Relaxed structures: Pd6Cu2Ge

One point defect at a time was put into Pd6Cu2Ge: Pd vacancy (12-fold site); Cu-on-Pd antisite (13-fold site); O interstitial. The perfect cell has 27 atoms. Its lattice was held, and the atoms relaxed.

Pd6Cu2Ge (P-62m), relaxed in PBEsol:
{"group": "P-62m", "cell": {"a": 7.22, "c": 2.772}, "sites": [["Cu", "2c", "1/3", "2/3", 0], ["Ge", "1b", 0, 0, 0.5], ["Pd", "3f", 0, 0.2869, 0], ["Pd", "3g", 0, 0.6238, 0.5]]}

A neutral Pd vacancy (12-fold site) in Pd6Cu2Ge (P-62m), 27-atom cell, relaxed in r2SCAN:
{"group": "Amm2", "cell": {"a": 8.429, "b": 12.556, "c": 7.249}, "sites": [["Cu", "4d", 0, 0.1642, 0.5046], ["Cu", "8f", 0.3291, 0.1681, 0.5008], ["Ge", "2b", 0.5, 0, 0.9953], ["Ge", "4c", 0.1626, 0, 0.9864], ["Pd", "2b", 0.5, 0, 0.3818], ["Pd", "4c", 0.1648, 0, 0.3841], ["Pd", "4c", 0.3302, 0, 0.7134], ["Pd", "4d", 0, 0.1405, 0.1435], ["Pd", "4e", 0.5, 0.1887, 0.8109], ["Pd", "8f", 0.1643, 0.1862, 0.8116], ["Pd", "8f", 0.3323, 0.1401, 0.1437]]}

A neutral Pd vacancy (12-fold site) in Pd6Cu2Ge (P-62m), 27-atom cell, relaxed in PBEsol:
{"group": "Amm2", "cell": {"a": 8.316, "b": 12.505, "c": 7.22}, "sites": [["Cu", "4d", 0, 0.1632, 0.4944], ["Cu", "8f", 0.3298, 0.1678, 0.4993], ["Ge", "2b", 0.5, 0, 0.005], ["Ge", "4c", 0.1628, 0, 0.0131], ["Pd", "2b", 0.5, 0, 0.621], ["Pd", "4c", 0.1652, 0, 0.6199], ["Pd", "4c", 0.3296, 0, 0.2893], ["Pd", "4d", 0, 0.1421, 0.8552], ["Pd", "4e", 0.5, 0.1875, 0.1882], ["Pd", "8f", 0.1645, 0.1858, 0.187], ["Pd", "8f", 0.3326, 0.1416, 0.8555]]}

A neutral Cu-on-Pd antisite (13-fold site) in Pd6Cu2Ge (P-62m), 27-atom cell, relaxed in r2SCAN:
{"group": "Amm2", "cell": {"a": 8.429, "b": 12.556, "c": 7.249}, "sites": [["Cu", "2a", 0, 0, 0.3829], ["Cu", "4e", 0.5, 0.167, 0.5007], ["Cu", "8f", 0.1624, 0.1674, 0.5007], ["Ge", "2a", 0, 0, 0.9892], ["Ge", "4c", 0.3332, 0, 0.9962], ["Pd", "2b", 0.5, 0, 0.7136], ["Pd", "4c", 0.1664, 0, 0.7077], ["Pd", "4c", 0.3298, 0, 0.3792], ["Pd", "4d", 0, 0.1888, 0.8129], ["Pd", "4e", 0.5, 0.1411, 0.1431], ["Pd", "8f", 0.1645, 0.1388, 0.1462], ["Pd", "8f", 0.3323, 0.1895, 0.8118]]}

A neutral Cu-on-Pd antisite (13-fold site) in Pd6Cu2Ge (P-62m), 27-atom cell, relaxed in PBEsol:
{"group": "Amm2", "cell": {"a": 8.316, "b": 12.505, "c": 7.22}, "sites": [["Cu", "2a", 0, 0, 0.6195], ["Cu", "4e", 0.5, 0.167, 0.4994], ["Cu", "8f", 0.1632, 0.1673, 0.4995], ["Ge", "2a", 0, 0, 0.0094], ["Ge", "4c", 0.3333, 0, 0.0031], ["Pd", "2b", 0.5, 0, 0.2886], ["Pd", "4c", 0.1665, 0, 0.2938], ["Pd", "4c", 0.33, 0, 0.6232], ["Pd", "4d", 0, 0.1879, 0.1865], ["Pd", "4e", 0.5, 0.1425, 0.8557], ["Pd", "8f", 0.1648, 0.1405, 0.8531], ["Pd", "8f", 0.3325, 0.1883, 0.1872]]}

A neutral O interstitial in Pd6Cu2Ge (P-62m), 27-atom cell, relaxed in r2SCAN:
28
Lattice="7.2492 0 0 -3.6246 6.2779 0 0 0 8.4286" pbc="T T T"
Pd 1.054 1.759 0.008
Cu 0.032 4.183 0.009
Pd 4.637 4.438 0.004
Pd 1.639 6.273 0.023
Cu 3.586 2.114 0.355
Pd -1.295 2.379 1.423
Pd 2.214 3.948 1.438
Pd -0.894 6.192 1.424
Ge -3.592 6.254 1.417
Pd 5.19 0.032 2.81
Pd 1.081 1.766 2.81
Cu 3.629 2.079 2.81
Cu 0.006 4.174 2.81
Pd 4.642 4.436 2.81
Pd -1.295 2.379 4.196
Pd 2.214 3.948 4.181
Pd -0.894 6.192 4.195
Ge -3.592 6.254 4.202
Cu 3.586 2.114 5.264
Pd 1.054 1.759 5.612
Cu 0.032 4.183 5.61
Pd 4.637 4.438 5.615
Pd 1.639 6.273 5.596
O 4.006 1.5 7.024
Pd -1.25 2.416 7.024
Pd 2.239 3.892 7.024
Ge -3.568 6.243 7.024
Pd -0.964 6.158 7.024

A neutral O interstitial in Pd6Cu2Ge (P-62m), 27-atom cell, relaxed in PBEsol:
28
Lattice="7.2199 0 0 -3.61 6.2526 0 0 0 8.3155" pbc="T T T"
Pd 1.063 1.766 0.005
Cu 0.031 4.16 0.002
Pd 4.633 4.408 0.003
Pd 1.602 6.245 0.02
Cu 3.572 2.114 0.36
Pd -1.281 2.353 1.401
Pd 2.214 3.951 1.417
Ge -3.579 6.232 1.398
Pd -0.905 6.169 1.402
Pd 5.15 0.032 2.772
Pd 1.089 1.776 2.772
Cu 3.617 2.072 2.772
Cu 0.006 4.157 2.772
Pd 4.634 4.406 2.772
Pd -1.281 2.353 4.143
Pd 2.214 3.951 4.126
Ge -3.579 6.232 4.146
Pd -0.905 6.169 4.142
Cu 3.572 2.114 5.184
Pd 1.063 1.766 5.539
Cu 0.031 4.16 5.542
Pd 4.633 4.408 5.541
Pd 1.602 6.245 5.524
O 3.986 1.484 6.93
Pd -1.248 2.378 6.93
Pd 2.252 3.881 6.93
Pd -0.966 6.139 6.93
Ge -3.565 6.218 6.93
